Relaxed structures: Ga2Al2B3P7

In Ga2Al2B3P7, every P atom was replaced by N, As or Sb. Each began in the structure of Ga2Al2B3P7, and the atoms and the lattice relaxed within its symmetry.

Ga2Al2B3P7 (R3m), relaxed in PBEsol (VASP):
{"group": "R3m", "cell": {"a": 3.562, "c": 62.592}, "sites": [["Al", "3a", 0, 0, 0.0074], ["Al", "3a", 0, 0, 0.8504], ["B", "3a", 0, 0, 0.1367], ["B", "3a", 0, 0, 0.4291], ["B", "3a", 0, 0, 0.7216], ["Ga", "3a", 0, 0, 0.2883], ["Ga", "3a", 0, 0, 0.5696], ["P", "3a", 0, 0, 0.0454], ["P", "3a", 0, 0, 0.1682], ["P", "3a", 0, 0, 0.3254], ["P", "3a", 0, 0, 0.4604], ["P", "3a", 0, 0, 0.6067], ["P", "3a", 0, 0, 0.7528], ["P", "3a", 0, 0, 0.8879]]}

Ga2Al2B3N7 (R3m), relaxed in PBEsol (VASP):
{"group": "R3m", "cell": {"a": 2.907, "c": 50.156}, "sites": [["Al", "3a", 0, 0, 0.0081], ["Al", "3a", 0, 0, 0.8487], ["B", "3a", 0, 0, 0.1375], ["B", "3a", 0, 0, 0.4299], ["B", "3a", 0, 0, 0.7225], ["Ga", "3a", 0, 0, 0.2891], ["Ga", "3a", 0, 0, 0.5685], ["N", "3a", 0, 0, 0.0457], ["N", "3a", 0, 0, 0.1677], ["N", "3a", 0, 0, 0.3272], ["N", "3a", 0, 0, 0.4603], ["N", "3a", 0, 0, 0.6064], ["N", "3a", 0, 0, 0.7529], ["N", "3a", 0, 0, 0.8856]]}

Ga2Al2B3As7 (R3m), relaxed in PBEsol (VASP):
{"group": "R3m", "cell": {"a": 3.731, "c": 65.262}, "sites": [["Al", "3a", 0, 0, 0.1492], ["Al", "3a", 0, 0, 0.9932], ["As", "3a", 0, 0, 0.1119], ["As", "3a", 0, 0, 0.2472], ["As", "3a", 0, 0, 0.3933], ["As", "3a", 0, 0, 0.5392], ["As", "3a", 0, 0, 0.6748], ["As", "3a", 0, 0, 0.831], ["As", "3a", 0, 0, 0.9553], ["B", "3a", 0, 0, 0.2789], ["B", "3a", 0, 0, 0.5709], ["B", "3a", 0, 0, 0.8628], ["Ga", "3a", 0, 0, 0.4303], ["Ga", "3a", 0, 0, 0.7119]]}

Ga2Al2B3Sb7 (R3m), relaxed in PBEsol (VASP):
{"group": "R3m", "cell": {"a": 4.051, "c": 70.898}, "sites": [["Al", "3a", 0, 0, 0.0067], ["Al", "3a", 0, 0, 0.8512], ["B", "3a", 0, 0, 0.137], ["B", "3a", 0, 0, 0.4288], ["B", "3a", 0, 0, 0.7207], ["Ga", "3a", 0, 0, 0.288], ["Ga", "3a", 0, 0, 0.5699], ["Sb", "3a", 0, 0, 0.0445], ["Sb", "3a", 0, 0, 0.1693], ["Sb", "3a", 0, 0, 0.3249], ["Sb", "3a", 0, 0, 0.4609], ["Sb", "3a", 0, 0, 0.6068], ["Sb", "3a", 0, 0, 0.7527], ["Sb", "3a", 0, 0, 0.8886]]}

Ga2Al2B3As7 (R3m), held on the lattice of Ga2Al2B3P7, relaxed in r2SCAN (VASP):
{"group": "R3m", "cell": {"a": 3.58, "c": 62.562}, "sites": [["Al", "3a", 0, 0, 0.1489], ["Al", "3a", 0, 0, 0.9929], ["As", "3a", 0, 0, 0.112], ["As", "3a", 0, 0, 0.2473], ["As", "3a", 0, 0, 0.3933], ["As", "3a", 0, 0, 0.5392], ["As", "3a", 0, 0, 0.6748], ["As", "3a", 0, 0, 0.831], ["As", "3a", 0, 0, 0.9554], ["B", "3a", 0, 0, 0.2793], ["B", "3a", 0, 0, 0.5713], ["B", "3a", 0, 0, 0.8631], ["Ga", "3a", 0, 0, 0.43], ["Ga", "3a", 0, 0, 0.7116]]}

Ga2Al2B3As7 (R3m), held on the lattice of Ga2Al2B3P7, relaxed in PBEsol (VASP):
{"group": "R3m", "cell": {"a": 3.562, "c": 62.589}, "sites": [["Al", "3a", 0, 0, 0.1491], ["Al", "3a", 0, 0, 0.9923], ["As", "3a", 0, 0, 0.1121], ["As", "3a", 0, 0, 0.2472], ["As", "3a", 0, 0, 0.3933], ["As", "3a", 0, 0, 0.5394], ["As", "3a", 0, 0, 0.6747], ["As", "3a", 0, 0, 0.8315], ["As", "3a", 0, 0, 0.9549], ["B", "3a", 0, 0, 0.2792], ["B", "3a", 0, 0, 0.5714], ["B", "3a", 0, 0, 0.8636], ["Ga", "3a", 0, 0, 0.43], ["Ga", "3a", 0, 0, 0.7113]]}
